VFe7B4 (Cmm2)

VFe7B4 was derived from MnFe7B4 (Cmm2; itself made from Fe2B by substitution) by replacing Mn by V.

We optimised the atoms and lattice with plane-wave PBEsol in VASP, keeping the symmetry. We then ran revPBE (Quantum ESPRESSO) on the result. For comparison we relaxed it with the machine-learned potential PET-OMat-S.

Computing times, on virtual CPUs of a shared server
Method | k-points | One run
PBEsol (VASP) | 10×10×5 | not given
revPBE (Quantum ESPRESSO) | 10×10×5 | 11 min on 8 CPUs
PET-OMat-S | n/a | under 1 s on 1 CPU
One run is the wall time to compute the 12-atom cell from scratch, at fixed geometry with those k-points, plus any analysis of its bands, orbitals and charges, which differs between methods.

The density of states is a broadened average over interpolated bands, and can be 20% or more from the value at the Fermi level itself. Bulk VFe7B4 was computed with parallel spins. At its relaxed geometry under PBEsol, one antiparallel start ends about 55 meV per magnetic atom higher, and no other order was tried.

The crystal is orthorhombic (Cmm2). Its primitive cell in POSCAR format:
VFe7B4
1.0
2.0453 -3.5993 0
-4.1398 0.0102 0
0 0 -6.9953
B V Fe
4 1 7
Direct
0.5 0 0.9937
0 0.5 0.9937
0 0.5 0.499
0.5 0 0.499
0.5 0.5 0.0982
0 0 0.5858
0.6634 0.3366 0.7496
0 0 0.9165
0.3366 0.6634 0.7496
0.1662 0.8338 0.2479
0.5 0.5 0.4191
0.8338 0.1662 0.2479

Formation energy (eV/atom): PBEsol gives −0.406, PET-OMat-S gives −0.340
Spin moment per atom (μB): PBEsol gives 0.67, revPBE gives 0.82
Volume per atom (Å³): PBEsol gives 8.67, PET-OMat-S gives 9.15
Bulk modulus (GPa): PET-OMat-S gives 199
Density of states within 0.4 eV of E_F (states/eV per atom): PBEsol gives 0.96, revPBE gives 0.88

It has no band gap in PBEsol, and the states at the Fermi level are mainly Fe d. In Quantum ESPRESSO, PBEsol gives a spin moment per atom of 0.77 μB.

At 0 K, PET-OMat-S finds no imaginary vibration in a supercell of 48 atoms.